Ta2CrCo5B2 (P4/mbm)

The starting structure is that of Ta3Ru5B2 (P4/mbm), with the Ta on one of its sites replaced by Cr, and Ru replaced by Co.

Method
VASP relaxed the atoms and the lattice in PBE, with PBE PAW potentials (B, Cr_pv, Co, Ta_pv), a 520 eV cutoff, Gaussian smearing of 0.1 eV and 3×3×9 k-points along the computed cell's own vectors. The spins are collinear and spin–orbit coupling is left out, so no moment has an orbital part. An atom's moment is the part within a sphere round it, so the atoms' moments needn't add up to the cell's. In a test, such moments on V to Ni lay typically 0.2 to 0.4 μB from measured ordered moments. In a test, a search of spin orders like the one below ended with antiparallel spins for three in four known antiferromagnets, and with parallel ones for seven in eight ferromagnets.

Computing times, on virtual CPUs of a shared Intel Xeon server
Method | k-points | Work | Runs | Total CPU time
PBE (VASP) | 3×3×9 | 1 cell of 20 atoms, relaxed | 6 | 1.8 h
A total includes any relaxation, mostly from another method's geometry, and further runs for band edges, spin states, other properties or references, whose cells and meshes can differ.

A machine-learned potential finds that the relaxed structure, once disturbed, distorts and gains about 9 meV per atom or more. The PBE formation energy is against the pure elements, each relaxed by the same method, and has no fitted corrections. In a test on known compounds, such values lay typically 0.05 eV per atom from measured enthalpies, and over 0.18 in one case of ten. It doesn't show whether the crystal is stable against other compounds.

Results
Net spin moment of the 20-atom cell: PBE gives 8.83 μB
Formation energy: PBE gives −0.340 eV/atom
Volume: PBE gives 10.99 Å³ per atom

In PBE the state given has parallel spins, and no gap or one of under 0.1 eV. Its spins started with sizes of 3 μB on Cr and 2.5 μB on Co. The crystal was first relaxed from a start with parallel spins, and two other patterns of signs were then tried at that geometry. The first state is the one given. The nearest other had antiparallel spins that cancel, and lay 14 meV per atom of Co or Cr above it. An order that wasn't tried may lie lower. The relaxation kept the symmetry of the atoms and their starting spins. Any distortions of under 0.02 Å were then averaged out.

Structure
The crystal is tetragonal, P4/mbm (No. 127), with a = 8.475 Å, c = 3.059 Å. These and the sites are of the conventional cell, and the computed one has 20 atoms.

Element | Site | Position | Spin moment in PBE (μB)
B | 4g | 0.3814, 0.1186, 0 | 0.00
Cr | 2a | 0, 0, 0 | 2.23
Co | 8j | 0.2195, 0.0677, 1/2 | 0.52
Co | 2c | 0, 1/2, 1/2 | 0.10
Ta | 4g | 0.1778, 0.3222, 0 | −0.01